Computed properties of Pb6C4SnGe (C2)

This crystal was derived from Si3C2Ge (C2221; itself made from SiC by substitution) by replacing Si by Pb, then replacing 50% of the Ge by Sn in an ordered pattern.

Method
Structure relaxed by PBE in the program GPAW. Relaxed separately: the machine-learned potential PET-OMat-S.

Computing times, on virtual CPUs of a shared server
Method | k-points | One run
PBE (GPAW) | 6×6×6 | 4.7 min on 8 CPUs
r2SCAN (GPAW) | 6×6×6 | 15 min on 8 CPUs
PET-OMat-S | n/a | under 1 s on 1 CPU
One run is the wall time to compute the 12-atom cell from scratch, at fixed geometry with those k-points, plus any analysis of its bands, orbitals and charges, which differs between methods.

The density of states is a broadened average over interpolated bands, and can be 20% or more from the value at the Fermi level itself. The formation energy's elemental references include diamond-cubic C.

Structure
data_Pb6C4SnGe
_symmetry_space_group_name_H-M 'C2'
_symmetry_Int_Tables_number 5
_cell_length_a 5.886
_cell_length_b 16.942
_cell_length_c 5.795
_cell_angle_alpha 90
_cell_angle_beta 90.19
_cell_angle_gamma 90
loop_
_atom_site_label
_atom_site_fract_x
_atom_site_fract_y
_atom_site_fract_z
C1 0 0.2569 0
C2 0 0.7468 0.5
C3 0 0.5875 0
C4 0 0.4112 0.5
Pb1 0.1877 0.4968 0.7583
Pb2 0.2326 0.3249 0.2877
Pb3 0.2254 0.6786 0.2083
Sn1 0 0.0863 0.5
Ge1 0 0.9106 0

Stability
At 0 K, PET-OMat-S finds no imaginary vibration in a supercell of 24 atoms. In PBE it is unstable against its elements.

Properties
Formation energy (eV/atom): PBE gives 1.154, PET-OMat-S gives 1.172
Volume per atom (Å³): PBE gives 24.08, PET-OMat-S gives 24.36
Bulk modulus (GPa): PET-OMat-S gives 56
Density of states within 0.4 eV of E_F (states/eV per atom): PBE gives 0.24

It has no band gap in PBE.